CaSnPb2 (P4/mmm)

This crystal was modelled from CaPb3 (Pm-3m) by replacing 33.3% of the Pb by Sn in an ordered pattern.

Method
VASP relaxed the cell in r2SCAN, with PBE PAW potentials (Ca_sv, Sn_d, Pb_d), a 450 eV cutoff, Gaussian smearing of 0.1 eV. A copy was also relaxed with PBEsol (VASP), the machine-learned potential SevenNet-l3i5 and revTPSS (VASP).

Computing times, on virtual CPUs of a shared Intel Xeon server
Method | k-points | One run
r2SCAN (VASP) | 8×8×8 | not given
r2SCAN (GPAW) | 8×8×8 | 2.2 min on 6 CPUs
PBEsol (VASP) | 8×8×8 | not given
revTPSS (VASP) | 8×8×8 | not given
SevenNet-l3i5 | n/a | under 1 s on 1 CPU
One run is the wall time to compute the 4-atom cell from scratch, at fixed geometry with those k-points, plus any analysis of its bands, orbitals and charges, which differs between methods.

The density of states is a broadened average over interpolated bands, and can be 20% or more from the value at the Fermi level itself.

Structure
The crystal is tetragonal (P4/mmm). Its primitive cell in POSCAR format:
CaSnPb2
1.0
4.8791 0 0
0 4.8624 0
0 0 4.8624
Ca Sn Pb
1 1 2
Direct
0 0 0
0 0.5 0.5
0.5 0.5 0
0.5 0 0.5

Properties
Property | r2SCAN | PBEsol | SevenNet-l3i5 | revTPSS
Formation energy (eV/atom) | −0.385 | −0.395 | −0.331 | −0.405
Volume per atom (Å³) | 28.84 | 27.85 | 29.69 | 28.19
Bulk modulus (GPa) | 44 | 46 | 37 | n/a
Density of states within 0.4 eV of E_F (states/eV per atom) | 0.42 | 0.43 | n/a | 0.43
Shear modulus (GPa) | 19 | 20 | 8 | n/a
Debye temperature from elasticity (K) | 164 | 169 | 106 | n/a

It has no band gap in r2SCAN, and the states at the Fermi level are mainly Pb p and Sn p.

Stability
At 0 K, PBEsol finds no imaginary vibration at the zone centre, though SevenNet-l3i5 finds a vibration that is very soft or unstable.